Relaxed structures: Al4Zr2C5

A uniaxial stress strained Al4Zr2C5 along [1-100]. Positive strain is tensile. The atoms and the rest of the lattice relaxed, so that the only stress is the imposed one.

Al4Zr2C5 (R-3m), relaxed in r2SCAN (VASP):
{"group": "R-3m", "cell": {"a": 3.341, "c": 41.0}, "sites": [["Al", "6c", 0, 0, 0.0892], ["Al", "6c", 0, 0, 0.189], ["C", "3a", 0, 0, 0], ["C", "6c", 0, 0, 0.1364], ["C", "6c", 0, 0, 0.2661], ["Zr", "6c", 0, 0, 0.3665]]}

Al4Zr2C5 (R-3m), +0.5% uniaxial strain along [1-100], relaxed in r2SCAN (VASP):
{"group": "C2/m", "cell": {"a": 5.816, "b": 3.336, "c": 13.793, "beta": 98.06}, "sites": [["Al", "4i", 0.0893, 0.5, 0.7674], ["Al", "4i", 0.1883, 0.5, 0.0671], ["C", "2d", 0, 0.5, 0.5], ["C", "4i", 0.1361, 0.5, 0.9091], ["C", "4i", 0.2339, 0, 0.7018], ["Zr", "4i", 0.1337, 0, 0.4006]]}

Al4Zr2C5 (R-3m), +0.5% uniaxial strain along [1-100], relaxed in PBEsol (VASP):
{"group": "C2/m", "cell": {"a": 5.8, "b": 3.327, "c": 13.74, "beta": 98.08}, "sites": [["Al", "4i", 0.0886, 0.5, 0.7657], ["Al", "4i", 0.1886, 0.5, 0.068], ["C", "2d", 0, 0.5, 0.5], ["C", "4i", 0.1358, 0.5, 0.9085], ["C", "4i", 0.2333, 0, 0.7002], ["Zr", "4i", 0.134, 0, 0.4014]]}

Al4Zr2C5 (R-3m), +1% uniaxial strain along [1-100], relaxed in r2SCAN (VASP):
{"group": "C2/m", "cell": {"a": 5.845, "b": 3.332, "c": 13.784, "beta": 98.08}, "sites": [["Al", "4i", 0.0895, 0, 0.2674], ["Al", "4i", 0.1876, 0, 0.5671], ["C", "2a", 0, 0, 0], ["C", "4i", 0.1358, 0, 0.4092], ["C", "4i", 0.2339, 0.5, 0.2018], ["Zr", "4i", 0.1339, 0.5, 0.9006]]}

Al4Zr2C5 (R-3m), +1% uniaxial strain along [1-100], relaxed in PBEsol (VASP):
{"group": "C2/m", "cell": {"a": 5.829, "b": 3.322, "c": 13.73, "beta": 98.12}, "sites": [["Al", "4i", 0.0886, 0, 0.2657], ["Al", "4i", 0.188, 0, 0.5681], ["C", "2a", 0, 0, 0], ["C", "4i", 0.1355, 0, 0.4086], ["C", "4i", 0.2333, 0.5, 0.2002], ["Zr", "4i", 0.1342, 0.5, 0.9014]]}

Al4Zr2C5 (R-3m), +1.5% uniaxial strain along [1-100], relaxed in r2SCAN (VASP):
{"group": "C2/m", "cell": {"a": 5.874, "b": 3.327, "c": 13.775, "beta": 98.1}, "sites": [["Al", "4i", 0.0898, 0.5, 0.7674], ["Al", "4i", 0.187, 0.5, 0.0671], ["C", "2d", 0, 0.5, 0.5], ["C", "4i", 0.1356, 0.5, 0.9093], ["C", "4i", 0.2339, 0, 0.7017], ["Zr", "4i", 0.1341, 0, 0.4006]]}

Al4Zr2C5 (R-3m), +1.5% uniaxial strain along [1-100], relaxed in PBEsol (VASP):
{"group": "C2/m", "cell": {"a": 5.858, "b": 3.318, "c": 13.721, "beta": 98.15}, "sites": [["Al", "4i", 0.0887, 0, 0.2656], ["Al", "4i", 0.1873, 0, 0.5681], ["C", "2a", 0, 0, 0], ["C", "4i", 0.1352, 0, 0.4086], ["C", "4i", 0.2332, 0.5, 0.2002], ["Zr", "4i", 0.1344, 0.5, 0.9014]]}

Al4Zr2C5 (R-3m), +1.5% uniaxial strain along [1-100], other dimensions held, relaxed in r2SCAN (VASP):
{"group": "C2/m", "cell": {"a": 5.874, "b": 3.341, "c": 13.806, "beta": 98.15}, "sites": [["Al", "4i", 0.0898, 0.5, 0.7673], ["Al", "4i", 0.1875, 0.5, 0.0671], ["C", "2d", 0, 0.5, 0.5], ["C", "4i", 0.1357, 0.5, 0.9092], ["C", "4i", 0.234, 0, 0.7016], ["Zr", "4i", 0.1339, 0, 0.4006]]}

Al4Zr2C5 (R-3m), +1.5% uniaxial strain along [1-100], other dimensions held, relaxed in PBEsol (VASP):
{"group": "C2/m", "cell": {"a": 5.858, "b": 3.332, "c": 13.753, "beta": 98.16}, "sites": [["Al", "4i", 0.0888, 0, 0.2656], ["Al", "4i", 0.1878, 0, 0.5681], ["C", "2a", 0, 0, 0], ["C", "4i", 0.1354, 0, 0.4085], ["C", "4i", 0.2333, 0.5, 0.2], ["Zr", "4i", 0.1342, 0.5, 0.9015]]}
